Relaxed structures: SF6

In SF6 at 6 GPa, every S atom was replaced by Se, Mo or Te. Each began in the structure of SF6, and the atoms and the lattice relaxed at 6 GPa within its symmetry.

SF6 (Im-3m), at 6 GPa, relaxed in HSE06+D3 (VASP):
{"group": "Im-3m", "cell": {"a": 5.384}, "sites": [["F", "12e", 0, 0, 0.2883], ["S", "2a", 0, 0, 0]]}

SF6 (Im-3m), at 6 GPa, relaxed in rev-vdW-DF2 (VASP):
{"group": "Im-3m", "cell": {"a": 5.411}, "sites": [["F", "12e", 0, 0, 0.2923], ["S", "2a", 0, 0, 0]]}

SF6 (Im-3m), at 6 GPa, relaxed in r2SCAN+D3(BJ) (VASP):
{"group": "Im-3m", "cell": {"a": 5.369}, "sites": [["F", "12e", 0, 0, 0.2915], ["S", "2a", 0, 0, 0]]}

SF6 (Im-3m), at 6 GPa, relaxed in vdW-DF (SIESTA):
{"group": "Im-3m", "cell": {"a": 5.503}, "sites": [["F", "12e", 0, 0, 0.2947], ["S", "2a", 0, 0, 0]]}

SeF6 (Im-3m), at 6 GPa, relaxed in HSE06+D3 (VASP):
{"group": "Im-3m", "cell": {"a": 5.617}, "sites": [["F", "12e", 0, 0, 0.2998], ["Se", "2a", 0, 0, 0]]}

SeF6 (Im-3m), at 6 GPa, relaxed in rev-vdW-DF2 (VASP):
{"group": "Im-3m", "cell": {"a": 5.65}, "sites": [["F", "12e", 0, 0, 0.3042], ["Se", "2a", 0, 0, 0]]}

SeF6 (Im-3m), at 6 GPa, relaxed in r2SCAN+D3(BJ) (VASP):
{"group": "Im-3m", "cell": {"a": 5.599}, "sites": [["F", "12e", 0, 0, 0.3027], ["Se", "2a", 0, 0, 0]]}

SeF6 (Im-3m), at 6 GPa, relaxed in vdW-DF (SIESTA):
{"group": "Im-3m", "cell": {"a": 5.767}, "sites": [["F", "12e", 0, 0, 0.3082], ["Se", "2a", 0, 0, 0]]}

MoF6 (Im-3m), at 6 GPa, relaxed in HSE06+D3 (VASP):
{"group": "Im-3m", "cell": {"a": 5.891}, "sites": [["F", "12e", 0, 0, 0.3067], ["Mo", "2a", 0, 0, 0]]}

MoF6 (Im-3m), at 6 GPa, relaxed in rev-vdW-DF2 (VASP):
{"group": "Im-3m", "cell": {"a": 5.924}, "sites": [["F", "12e", 0, 0, 0.3088], ["Mo", "2a", 0, 0, 0]]}

MoF6 (Im-3m), at 6 GPa, relaxed in r2SCAN+D3(BJ) (VASP):
{"group": "Im-3m", "cell": {"a": 5.891}, "sites": [["F", "12e", 0, 0, 0.3089], ["Mo", "2a", 0, 0, 0]]}

MoF6 (Im-3m), at 6 GPa, relaxed in vdW-DF (SIESTA):
{"group": "Im-3m", "cell": {"a": 5.968}, "sites": [["F", "12e", 0, 0, 0.3096], ["Mo", "2a", 0, 0, 0]]}

TeF6 (Im-3m), at 6 GPa, relaxed in HSE06+D3 (VASP):
{"group": "Im-3m", "cell": {"a": 5.876}, "sites": [["F", "12e", 0, 0, 0.3083], ["Te", "2a", 0, 0, 0]]}

TeF6 (Im-3m), at 6 GPa, relaxed in rev-vdW-DF2 (VASP):
{"group": "Im-3m", "cell": {"a": 5.906}, "sites": [["F", "12e", 0, 0, 0.3123], ["Te", "2a", 0, 0, 0]]}

TeF6 (Im-3m), at 6 GPa, relaxed in r2SCAN+D3(BJ) (VASP):
{"group": "Im-3m", "cell": {"a": 5.854}, "sites": [["F", "12e", 0, 0, 0.3107], ["Te", "2a", 0, 0, 0]]}

TeF6 (Im-3m), at 6 GPa, relaxed in vdW-DF (SIESTA):
{"group": "Im-3m", "cell": {"a": 6.011}, "sites": [["F", "12e", 0, 0, 0.3164], ["Te", "2a", 0, 0, 0]]}
